Relaxed structures: B4P3Sb

One point defect at a time was put into B4P3Sb: P vacancy (site 1 of 2); Sb interstitial; F interstitial. The perfect cell has 64 atoms. Its lattice was held, and the atoms relaxed.

B4P3Sb (Amm2), relaxed in r2SCAN+rVV10:
{"group": "Amm2", "cell": {"a": 3.327, "b": 6.673, "c": 9.456}, "sites": [["B", "2b", 0.5, 0, 0.5184], ["B", "2b", 0.5, 0, 0.9985], ["B", "4d", 0, 0.2332, 0.7421], ["P", "2a", 0, 0, 0.8722], ["P", "4e", 0.5, 0.2455, 0.6255], ["Sb", "2a", 0, 0, 0.3756]]}

A neutral P vacancy (site 1 of 2) in B4P3Sb (Amm2), 64-atom cell, spin-polarized, relaxed in r2SCAN:
63
Lattice="-6.6646 6.6841 0 6.6646 6.6841 0 0 0 -9.4716" pbc="T T T"
B -1.656 3.31 -9.307
B 1.666 3.339 -9.323
B -1.677 9.994 -9.307
B 1.666 9.984 -9.323
P 1.666 1.688 -8.317
P -1.675 4.965 -8.293
P 1.666 4.967 -8.293
P -1.68 8.34 -8.294
P 1.666 8.341 -8.298
P 5.012 8.34 -8.294
P -1.657 11.649 -8.293
P 1.666 11.627 -8.315
B 0.023 1.764 -7.184
B -3.362 4.88 -7.176
B -0.009 4.872 -7.188
B 3.341 4.872 -7.188
B -3.356 8.448 -7.184
B -0.013 8.432 -7.198
B 3.345 8.432 -7.198
B 0.03 11.564 -7.176
P 0.001 9.984 -5.962
P 3.332 9.984 -5.962
P 0.02 3.316 -5.938
Sb -6.433 6.667 -5.866
Sb -3.564 6.667 -5.866
Sb -0.066 6.652 -5.928
Sb 3.399 6.652 -5.928
P -3.352 10.001 -5.938
B -1.662 3.311 -4.778
B 1.666 9.932 -4.763
B -1.67 9.995 -4.778
B 1.666 3.261 -4.674
B 1.666 6.64 -4.591
B -1.79 6.664 -4.557
B 5.123 6.664 -4.557
P -1.604 1.632 -3.559
P -1.686 5.005 -3.565
P 1.666 5.012 -3.568
P -1.728 8.316 -3.559
P 1.666 8.262 -3.57
P 1.666 11.564 -3.562
P -1.646 11.69 -3.565
B 1.666 1.964 -3.38
B 0.143 1.545 -2.561
B -3.475 8.229 -2.561
B -3.348 5.099 -2.473
B -0.004 5.111 -2.468
B 3.336 5.111 -2.468
B -0.021 8.206 -2.478
B 3.353 8.206 -2.478
B 0.016 11.783 -2.473
P -6.631 6.681 -1.267
P -3.366 6.681 -1.267
Sb 0.011 3.31 -1.219
P -0.013 6.657 -1.232
P 3.346 6.657 -1.232
Sb -3.343 9.994 -1.219
Sb -0.005 9.981 -1.198
Sb 3.337 9.981 -1.198
B -4.998 6.656 -0.049
B -1.689 6.659 -0.049
B 1.666 6.657 -0.037
B 5.022 6.659 -0.049

A neutral P vacancy (site 1 of 2) in B4P3Sb (Amm2), 64-atom cell, spin-polarized, relaxed in PBEsol:
63
Lattice="-6.6365 6.6554 0 6.6365 6.6554 0 0 0 -9.4286" pbc="T T T"
B -1.648 3.294 -9.258
B 1.659 3.32 -9.276
B -1.67 9.95 -9.258
B 1.659 9.944 -9.271
P 1.659 1.671 -8.276
P -1.668 4.95 -8.255
P 1.659 4.95 -8.257
P -1.674 8.297 -8.256
P 1.659 8.301 -8.26
P 4.992 8.297 -8.256
P -1.65 11.605 -8.255
P 1.659 11.588 -8.272
B 0.02 1.756 -7.15
B -0.008 4.849 -7.158
B 3.326 4.849 -7.158
B -3.339 8.411 -7.15
B -0.013 8.4 -7.167
B 3.331 8.4 -7.167
B -3.346 4.864 -7.14
B 0.028 11.52 -7.14
P 0.021 3.302 -5.911
Sb -0.067 6.625 -5.902
Sb 3.385 6.625 -5.902
P 0.001 9.944 -5.932
P 3.317 9.944 -5.932
P -3.339 9.958 -5.911
Sb -6.402 6.645 -5.824
Sb -3.553 6.645 -5.824
B -1.655 3.297 -4.754
B -1.663 9.953 -4.754
B 1.659 3.244 -4.659
B 1.659 9.891 -4.74
B 1.659 6.61 -4.569
B -1.779 6.635 -4.532
B 5.097 6.635 -4.532
P 1.659 4.982 -3.555
P 1.659 8.231 -3.555
P 1.659 11.529 -3.564
P -1.599 1.629 -3.541
P -1.678 4.979 -3.549
P -1.719 8.284 -3.541
P -1.64 11.634 -3.549
B 1.659 1.95 -3.378
B 0.143 1.528 -2.558
B -3.462 8.183 -2.558
B -3.336 5.079 -2.466
B -0.003 5.089 -2.461
B 3.321 5.089 -2.461
B -0.02 8.169 -2.469
B 3.338 8.169 -2.469
B 0.018 11.734 -2.466
P -6.604 6.652 -1.261
P -3.351 6.652 -1.261
Sb 0.012 3.291 -1.222
P -0.013 6.628 -1.224
P 3.331 6.628 -1.224
Sb -3.33 9.946 -1.222
Sb -0.004 9.942 -1.198
Sb 3.322 9.942 -1.198
B -4.977 6.627 -0.046
B -1.683 6.629 -0.048
B 1.659 6.627 -0.037
B 5.001 6.629 -0.048

A neutral P vacancy (site 1 of 2) in B4P3Sb (Amm2), 64-atom cell, spin-polarized, relaxed in r2SCAN+rVV10:
63
Lattice="-6.6538 6.6727 0 6.6538 6.6727 0 0 0 -9.4558" pbc="T T T"
B -1.653 3.304 -9.291
B 1.663 3.332 -9.308
B -1.674 9.977 -9.291
B 1.663 9.968 -9.306
P 1.663 1.683 -8.303
P -1.673 4.958 -8.279
P 1.663 4.959 -8.28
P -1.677 8.324 -8.28
P 1.663 8.326 -8.284
P 5.004 8.324 -8.28
P -1.654 11.631 -8.279
P 1.663 11.61 -8.3
B 0.023 1.76 -7.172
B -3.356 4.874 -7.163
B -0.008 4.863 -7.177
B 3.335 4.863 -7.177
B -3.35 8.433 -7.172
B -0.013 8.419 -7.187
B 3.34 8.419 -7.187
B 0.029 11.547 -7.163
P 0.001 9.968 -5.951
P 3.326 9.968 -5.951
P 0.02 3.311 -5.928
Sb -0.066 6.641 -5.919
Sb 3.393 6.641 -5.919
Sb -6.42 6.658 -5.851
Sb -3.56 6.658 -5.851
P -3.347 9.984 -5.928
B -1.659 3.305 -4.77
B 1.663 9.916 -4.755
B -1.667 9.978 -4.77
B 1.663 3.254 -4.669
B 1.663 6.628 -4.584
B -1.787 6.653 -4.549
B 5.114 6.653 -4.549
P -1.602 1.63 -3.553
P -1.683 4.996 -3.559
P 1.663 5.001 -3.563
P 1.663 8.249 -3.564
P -1.724 8.303 -3.553
P 1.663 11.549 -3.559
P -1.644 11.668 -3.559
B 1.663 1.957 -3.379
B 0.142 1.54 -2.559
B -3.469 8.212 -2.559
B -3.343 5.091 -2.469
B -0.004 5.101 -2.465
B 3.33 5.101 -2.465
B -0.02 8.192 -2.474
B 3.347 8.192 -2.474
B 0.016 11.763 -2.469
P -6.62 6.669 -1.264
P -3.36 6.669 -1.264
Sb 0.011 3.303 -1.218
P -0.013 6.646 -1.229
P 3.34 6.646 -1.229
Sb -3.338 9.976 -1.218
Sb -0.005 9.965 -1.196
Sb 3.332 9.965 -1.196
B -4.99 6.645 -0.048
B -1.686 6.647 -0.049
B 1.663 6.645 -0.037
B 5.013 6.647 -0.049

A neutral F interstitial in B4P3Sb (Amm2), 64-atom cell, relaxed in r2SCAN:
65
Lattice="-6.6646 6.6841 0 6.6646 6.6841 0 0 0 -9.4716" pbc="T T T"
B 1.679 6.684 -9.464
B -1.631 6.672 -9.439
B 1.661 3.327 -9.279
B -1.69 10.003 -9.283
B 1.59 9.978 -9.321
B -1.651 3.356 -9.245
P 1.047 11.666 -8.679
P -1.66 1.698 -8.264
P 1.654 1.677 -8.283
P 1.728 4.97 -8.268
P 4.951 4.973 -8.283
P -1.66 8.367 -8.263
P 1.657 8.382 -8.264
P -1.421 4.968 -8.205
F -3.831 5.196 -8.026
B 0.011 1.773 -7.162
B 3.336 4.883 -7.166
B -3.327 8.43 -7.17
B 0.003 8.456 -7.153
B 3.34 8.47 -7.168
B -0.099 11.57 -7.164
B 0.163 4.888 -7.124
B -2.905 4.905 -6.954
P -3.27 3.312 -5.897
P 0.051 3.323 -5.914
Sb -6.643 6.672 -5.911
Sb 0.039 6.682 -5.875
Sb 3.345 6.675 -5.914
P -3.321 10.005 -5.942
P 0.006 10.019 -5.934
Sb -3.257 6.714 -5.812
B -1.629 3.329 -4.713
B 1.698 3.32 -4.727
B -1.653 10.015 -4.741
B 1.687 10.035 -4.74
B 5.011 6.692 -4.563
B -4.982 6.664 -4.549
B -1.606 6.694 -4.492
B 1.704 6.69 -4.531
P 4.997 5.045 -3.556
P -4.99 5.034 -3.533
P -1.646 5.039 -3.508
P 1.685 5.041 -3.526
P -4.987 8.313 -3.534
P -1.64 8.324 -3.513
P 1.688 8.335 -3.528
P 5.005 8.338 -3.544
B -0.016 1.579 -2.47
B -0.012 11.815 -2.46
B -3.328 5.122 -2.417
B 0.019 5.122 -2.411
B 3.344 5.126 -2.425
B -3.319 8.222 -2.418
B 0.016 8.222 -2.444
B 3.347 8.271 -2.409
P 6.609 6.724 -1.273
Sb -0.005 3.333 -1.164
Sb 3.315 3.329 -1.17
P -3.344 6.668 -1.18
P 0.014 6.684 -1.189
P 3.33 6.696 -1.198
Sb -0.065 10.009 -1.219
Sb -3.342 3.368 -1.117
B -5.113 6.73 -0.108
B 4.981 6.69 -0.016

A neutral F interstitial in B4P3Sb (Amm2), 64-atom cell, relaxed in PBEsol:
65
Lattice="-6.6365 6.6554 0 6.6365 6.6554 0 0 0 -9.4286" pbc="T T T"
B -1.623 6.642 -9.395
B 1.672 6.655 -9.42
B 1.577 9.936 -9.276
B -1.646 3.343 -9.198
B 1.652 3.314 -9.234
B -1.682 9.961 -9.236
P 1.037 11.626 -8.64
P -1.654 1.687 -8.227
P 1.647 1.668 -8.245
P -1.406 4.953 -8.17
P 1.725 4.954 -8.234
P 4.933 4.957 -8.247
P -1.653 8.327 -8.224
P 1.649 8.341 -8.227
F -3.797 5.169 -8.019
B 0.009 1.769 -7.132
B 0.171 4.865 -7.089
B 3.325 4.858 -7.134
B -3.315 8.396 -7.141
B 0.002 8.422 -7.121
B 3.324 8.435 -7.139
B -0.098 11.519 -7.123
B -2.892 4.881 -6.927
P -3.259 3.296 -5.869
P 0.05 3.309 -5.883
Sb -6.618 6.646 -5.882
Sb 3.329 6.645 -5.89
P -3.306 9.961 -5.913
P 0.006 9.974 -5.902
Sb -3.25 6.685 -5.789
Sb 0.037 6.654 -5.849
B -1.622 3.318 -4.691
B 1.692 3.305 -4.702
B -1.647 9.971 -4.716
B 1.68 9.99 -4.716
B -4.964 6.636 -4.522
B -1.602 6.662 -4.469
B 1.697 6.661 -4.506
B 4.987 6.665 -4.537
P -4.968 5.007 -3.515
P -1.641 5.012 -3.493
P 1.678 5.013 -3.51
P 4.975 5.019 -3.54
P -4.965 8.281 -3.516
P -1.635 8.292 -3.498
P 1.683 8.303 -3.512
P 4.981 8.307 -3.528
B -0.016 1.572 -2.463
B -3.314 5.102 -2.408
B 0.019 5.101 -2.404
B 3.331 5.106 -2.415
B -3.304 8.184 -2.409
B 0.018 8.179 -2.439
B 3.333 8.235 -2.399
B -0.011 11.766 -2.45
P 6.58 6.694 -1.265
Sb -0.008 3.317 -1.161
Sb 3.3 3.316 -1.167
P -3.327 6.641 -1.171
P 0.015 6.653 -1.182
P 3.317 6.667 -1.191
Sb -0.071 9.963 -1.222
Sb -3.331 3.353 -1.112
B -5.087 6.71 -0.107
B 4.963 6.661 -0.013

A neutral F interstitial in B4P3Sb (Amm2), 64-atom cell, relaxed in r2SCAN+rVV10:
65
Lattice="-6.6538 6.6727 0 6.6538 6.6727 0 0 0 -9.4558" pbc="T T T"
B -1.629 6.66 -9.423
B 1.676 6.672 -9.448
B 1.659 3.321 -9.263
B -1.687 9.986 -9.266
B 1.59 9.961 -9.303
B -1.649 3.351 -9.229
P 1.052 11.647 -8.661
P -1.658 1.694 -8.251
P 1.651 1.673 -8.269
P 1.726 4.962 -8.255
P 4.944 4.965 -8.27
P 1.655 8.366 -8.25
P -1.418 4.961 -8.192
P -1.658 8.351 -8.249
F -3.823 5.201 -8.018
B 0.01 1.77 -7.151
B 3.332 4.874 -7.154
B -3.323 8.414 -7.159
B 3.334 8.455 -7.157
B -0.096 11.55 -7.15
B 0.164 4.879 -7.112
B 0.002 8.441 -7.141
B -2.901 4.897 -6.943
P -3.268 3.306 -5.89
P 0.05 3.317 -5.904
Sb -6.633 6.661 -5.901
Sb 0.039 6.671 -5.865
Sb 3.339 6.663 -5.904
P -3.316 9.987 -5.932
P 0.006 10.001 -5.923
Sb -3.253 6.703 -5.802
B -1.627 3.325 -4.707
B 1.695 3.314 -4.718
B -1.651 9.997 -4.732
B 1.683 10.018 -4.732
B 5.003 6.681 -4.555
B -4.975 6.653 -4.54
B -1.603 6.682 -4.483
B 1.701 6.679 -4.522
P 4.989 5.035 -3.55
P -4.982 5.024 -3.526
P -1.644 5.029 -3.503
P 1.682 5.03 -3.52
P -4.979 8.299 -3.528
P -1.637 8.311 -3.506
P 1.686 8.322 -3.522
P 4.996 8.325 -3.54
B -0.016 1.577 -2.468
B -0.012 11.794 -2.455
B -3.323 5.113 -2.413
B 0.019 5.113 -2.408
B 3.339 5.117 -2.421
B -3.314 8.208 -2.415
B 0.017 8.207 -2.44
B 3.341 8.257 -2.405
P 6.597 6.713 -1.271
Sb -0.006 3.327 -1.162
Sb 3.31 3.324 -1.169
P -3.338 6.657 -1.177
P 0.014 6.672 -1.187
P 3.324 6.684 -1.196
Sb -0.064 9.992 -1.217
Sb -3.337 3.362 -1.115
B -5.105 6.72 -0.109
B 4.973 6.679 -0.016
